Relaxed structures: SnGeSe2

The Ge and Sn atoms of SnGeSe2 were arranged in different patterns on the sites that they share. All patterns used one cell of 16 atoms with 8 of these sites, and the atoms and the lattice relaxed.

SnGeSe2 (P-1), relaxed in r2SCAN (VASP):
{"group": "P-1", "cell": {"a": 4.109, "b": 7.102, "c": 7.237, "alpha": 79.84, "beta": 89.99, "gamma": 73.21}, "sites": [["Ge", "2i", 0.3704, 0.2596, 0.1129], ["Se", "1a", 0, 0, 0], ["Se", "1f", 0.5, 0, 0.5], ["Se", "2i", 0.2459, 0.5087, 0.7736], ["Sn", "2i", 0.1227, 0.7548, 0.369]]}

SnGeSe2 (P-1), relaxed in PBEsol (GPAW):
{"group": "P-1", "cell": {"a": 4.058, "b": 7.02, "c": 7.108, "alpha": 79.96, "beta": 89.98, "gamma": 73.23}, "sites": [["Ge", "2i", 0.3749, 0.2503, 0.1185], ["Se", "1a", 0, 0, 0], ["Se", "1f", 0.5, 0, 0.5], ["Se", "2i", 0.2442, 0.5121, 0.7717], ["Sn", "2i", 0.1266, 0.7469, 0.3717]]}

SnGeSe2 (Pmmm), relaxed in r2SCAN (VASP):
{"group": "Pmmm", "cell": {"a": 4.122, "b": 4.128, "c": 5.831}, "sites": [["Ge", "1a", 0, 0, 0], ["Se", "1c", 0, 0, 0.5], ["Se", "1f", 0.5, 0.5, 0], ["Sn", "1h", 0.5, 0.5, 0.5]]}

SnGeSe2 (started in Pmmm), relaxed in PBEsol (GPAW):
{"group": "P2/m", "cell": {"a": 4.074, "b": 4.079, "c": 5.763, "beta": 90.03}, "sites": [["Ge", "1a", 0, 0, 0], ["Se", "1c", 0, 0, 0.5], ["Se", "1e", 0.5, 0.5, 0], ["Sn", "1h", 0.5, 0.5, 0.5]]}

SnGeSe2 (started in Pmmm), relaxed in SCAN+rVV10 (VASP):
{"group": "P2/m", "cell": {"a": 4.107, "b": 4.107, "c": 5.808, "beta": 90.02}, "sites": [["Ge", "1e", 0.5, 0.5, 0], ["Se", "1a", 0, 0, 0], ["Se", "1h", 0.5, 0.5, 0.5], ["Sn", "1c", 0, 0, 0.5]]}

SnGeSe2 (C2), relaxed in r2SCAN (VASP):
{"group": "C2", "cell": {"a": 14.257, "b": 8.724, "c": 7.105, "beta": 110.99}, "sites": [["Ge", "2a", 0, 0.9138, 0], ["Ge", "2b", 0, 0.1499, 0.5], ["Ge", "4c", 0.2472, 0.6606, 0.0117], ["Se", "4c", 0.1183, 0.1109, 0.2457], ["Se", "4c", 0.125, 0.3479, 0.7438], ["Se", "4c", 0.1265, 0.8636, 0.7709], ["Se", "4c", 0.1287, 0.6205, 0.2414], ["Sn", "2a", 0, 0.3899, 0], ["Sn", "2b", 0, 0.6529, 0.5], ["Sn", "4c", 0.2458, 0.8951, 0.5066]]}

SnGeSe2 (C2), relaxed in PBEsol (GPAW):
{"group": "C2", "cell": {"a": 14.085, "b": 8.266, "c": 7.043, "beta": 109.84}, "sites": [["Ge", "2a", 0, 0.8937, 0], ["Ge", "2b", 0, 0.1414, 0.5], ["Ge", "4c", 0.249, 0.1499, 0.9935], ["Se", "4c", 0.1205, 0.1158, 0.2458], ["Se", "4c", 0.1254, 0.3587, 0.7463], ["Se", "4c", 0.1262, 0.6325, 0.2369], ["Se", "4c", 0.1266, 0.8757, 0.77], ["Sn", "2a", 0, 0.3829, 0], ["Sn", "2b", 0, 0.6477, 0.5], ["Sn", "4c", 0.2493, 0.8864, 0.5084]]}

SnGeSe2 (C2), relaxed in SCAN+rVV10 (VASP):
{"group": "C2", "cell": {"a": 14.162, "b": 8.578, "c": 7.075, "beta": 110.6}, "sites": [["Ge", "2a", 0, 0.9025, 0], ["Ge", "2b", 0, 0.147, 0.5], ["Ge", "4c", 0.2493, 0.1569, 0.9936], ["Se", "4c", 0.1197, 0.1082, 0.2456], ["Se", "4c", 0.1253, 0.3515, 0.7462], ["Se", "4c", 0.1263, 0.8682, 0.7694], ["Se", "4c", 0.1274, 0.6241, 0.2381], ["Sn", "2a", 0, 0.3931, 0], ["Sn", "2b", 0, 0.6534, 0.5], ["Sn", "4c", 0.2476, 0.8949, 0.5062]]}

SnGeSe2 (C2/m), relaxed in r2SCAN (VASP):
{"group": "C2/m", "cell": {"a": 7.116, "b": 4.106, "c": 7.14, "beta": 109.36}, "sites": [["Ge", "2b", 0, 0.5, 0], ["Se", "4i", 0.2443, 0, 0.2329], ["Sn", "2c", 0, 0, 0.5]]}

SnGeSe2 (C2/m), relaxed in PBEsol (GPAW):
{"group": "C2/m", "cell": {"a": 7.029, "b": 4.054, "c": 7.063, "beta": 109.31}, "sites": [["Ge", "2b", 0, 0.5, 0], ["Se", "4i", 0.2438, 0, 0.2316], ["Sn", "2c", 0, 0, 0.5]]}

SnGeSe2 (C2/m), relaxed in SCAN+rVV10 (VASP):
{"group": "C2/m", "cell": {"a": 7.088, "b": 4.084, "c": 7.116, "beta": 109.31}, "sites": [["Ge", "2b", 0, 0.5, 0], ["Se", "4i", 0.2442, 0, 0.2326], ["Sn", "2c", 0, 0, 0.5]]}
